Crystal record: PdCo3Ni3AgIn4 (Pm)

This crystal was derived from PdNi6AuIn4 (Pmm2; itself made from NiIn by substitution) by replacing Au by Ag, then replacing 50% of the Ni by Co in an ordered pattern.

Method
We optimised the atoms and lattice with plane-wave PBE, keeping the symmetry. For comparison we relaxed it with the machine-learned potential SevenNet-0.

Computing times, on virtual CPUs of a shared Intel Xeon (Granite Rapids) server
Method | k-points | One run
PBE | 8×7×4 | 2.6 min on 16 CPUs
r2SCAN | 8×7×4 | 2.3 min on 16 CPUs
SevenNet-0 | n/a | under 1 s on 1 CPU
One run is the wall time to compute the 12-atom cell from scratch, at fixed geometry with those k-points, plus any analysis of its bands, orbitals and charges, which differs between methods.

A machine-learned potential finds that this structure, once disturbed, distorts and gains at least 11 meV per atom. The density of states is a broadened average over interpolated bands, and can be 20% or more from the value at the Fermi level itself. Bulk PdCo3Ni3AgIn4 was computed with parallel spins. At its relaxed geometry under PBE, one antiparallel start ends within 15 meV per magnetic atom, so the true order is left open.

Structure
data_PdCo3Ni3AgIn4
_symmetry_space_group_name_H-M 'Pm'
_symmetry_Int_Tables_number 6
_cell_length_a 5.193
_cell_length_b 4.482
_cell_length_c 8.799
_cell_angle_alpha 90
_cell_angle_beta 91.25
_cell_angle_gamma 90
loop_
_atom_site_label
_atom_site_fract_x
_atom_site_fract_y
_atom_site_fract_z
Co1 0.5089 0 0.9995
Ni1 0.7496 0 0.7471
Ni2 0.25 0 0.747
Co2 0.9949 0 0.5006
Ni3 0.25 0 0.2544
Co3 0.7438 0 0.2549
Pd1 0.4959 0 0.5027
In1 0.5013 0.5 0.8074
In2 0.0059 0 0.9997
In3 0.4982 0.5 0.1684
In4 0.0067 0.5 0.3477
Ag1 0.9949 0.5 0.6708

Properties
Formation energy (eV/atom): PBE gives 0.107, SevenNet-0 gives 0.082
Spin moment per atom (μB): PBE gives 0.36
Volume per atom (Å³): PBE gives 17.06, SevenNet-0 gives 16.84
Density of states within 0.4 eV of E_F (states/eV per atom): PBE gives 0.96

It has no band gap in PBE, and the states at the Fermi level are mainly Co d and Ni d. r2SCAN in a DFT program disagrees on the density of states within 0.4 eV of E_F, giving 0.63 states/eV per atom.

Stability
At 0 K, SevenNet-0 finds it unstable, with imaginary vibration at the zone centre (down to 54i cm⁻¹). In PBE it is unstable against its elements.